Relaxed structures: Ag3SiF7

In Ag3SiF7, one Ag atom in 9 (3-fold site) was replaced by Mg, Au or Pb. All runs used one cell of 33 atoms, in which the atoms and the lattice relaxed.

Au substituting for Ag (3-fold site) in Ag3SiF7 (Cm), 1 in 9, relaxed in PBEsol:
33
Lattice="0.025 7.0379 0.0792 5.8745 0.0736 4.9589 7.3217 -3.5502 -5.0847" pbc="T T T"
Ag 6.516 -2.041 -3.087
Ag 6.648 2.024 -3.044
F 10.221 0.018 -1.795
F 5.655 3.446 -1.802
F 4.459 -1.084 -1.392
F 6.48 0.267 -1.291
F 8.46 -2.224 -1.204
F 8.605 2.401 -1.189
F 10.651 3.725 -1.215
F 1.979 3.53 -1.08
F 4.245 1.241 -0.914
Si 5.146 -0.029 -0.284
Si 0.467 3.481 -0.271
Si 9.251 3.62 -0.216
Ag 8.658 0.084 -0.086
Ag 4.345 3.682 -0.05
F 5.945 -1.304 0.468
F 12.195 -0.053 0.489
F 9.881 -2.199 0.719
F 10.024 2.413 0.73
F 3.737 -0.334 0.834
F 1.099 2.283 0.777
F 0.998 4.704 0.818
F 5.73 1.031 0.917
F 7.903 3.516 0.856
Ag 3.81 1.965 2
Au 3.415 5.054 2.073
Ag 8.216 1.602 2.209
Ag 7.998 5.533 2.168
F 7.482 0.047 3.505
F 5.783 2.356 3.625
F 5.75 4.764 3.68
Ag 5.562 0.067 4.633

Pb substituting for Ag (3-fold site) in Ag3SiF7 (Cm), 1 in 9, relaxed in PBEsol:
33
Lattice="-0.0592 7.3318 -0.0963 5.8278 -0.1071 4.7837 7.3791 -3.6569 -4.9073" pbc="T T T"
F 6.966 0.099 -3.91
Ag 6.421 2.29 -2.987
Ag 6.375 -2.092 -2.827
F 8.842 2.298 -1.558
F 10.263 -0.177 -1.49
F 5.632 3.689 -1.451
F 8.805 -2.628 -1.397
F 6.149 0.047 -1.366
F 4.097 -1.249 -1.272
F 4.01 1.157 -1.344
F 10.858 3.556 -1.226
Ag 8.299 -0.282 -0.464
Si 4.756 -0.001 -0.369
Si 9.302 3.524 -0.425
Si 0.693 3.753 -0.3
Ag 3.924 3.381 -0.183
Ag 0.496 0.203 0.307
F 7.819 3.438 0.367
F 1.713 2.652 0.541
F 1.55 5.038 0.451
F 5.517 -1.146 0.643
F 5.43 1.257 0.596
F 9.904 2.298 0.596
F 9.837 4.735 0.648
F 3.389 -0.004 0.701
Ag 7.887 1.416 1.697
Ag 8.024 -1.657 1.875
Ag 3.814 1.871 2.229
Pb 3.583 5.23 2.152
F 6.964 -0.095 2.972
F 7.669 3.656 3.203
F 5.575 4.782 3.636
F 5.715 2.362 3.756
